Relaxed structures: Hf3ZrO8

In Hf3ZrO8 at 12 GPa, every O atom was replaced by S or Se. Each began in the structure of Hf3ZrO8, and the atoms and the lattice relaxed at 12 GPa within its symmetry.

Hf3ZrS8 (P-4m2), at 12 GPa, relaxed in PBE (ABINIT):
{"group": "P-4m2", "cell": {"a": 4.261, "c": 12.28}, "sites": [["Hf", "1a", 0, 0, 0], ["Hf", "2f", 0.5, 0.5, 0.2498], ["S", "2g", 0, 0.5, 0.1044], ["S", "2g", 0, 0.5, 0.3541], ["S", "2g", 0, 0.5, 0.6059], ["S", "2g", 0, 0.5, 0.8548], ["Zr", "1d", 0, 0, 0.5]]}

Hf3ZrSe8 (P-4m2), at 12 GPa, relaxed in PBE (ABINIT):
{"group": "P-4m2", "cell": {"a": 4.463, "c": 12.865}, "sites": [["Hf", "1a", 0, 0, 0], ["Hf", "2f", 0.5, 0.5, 0.2499], ["Se", "2g", 0, 0.5, 0.1053], ["Se", "2g", 0, 0.5, 0.3551], ["Se", "2g", 0, 0.5, 0.6066], ["Se", "2g", 0, 0.5, 0.8556], ["Zr", "1d", 0, 0, 0.5]]}
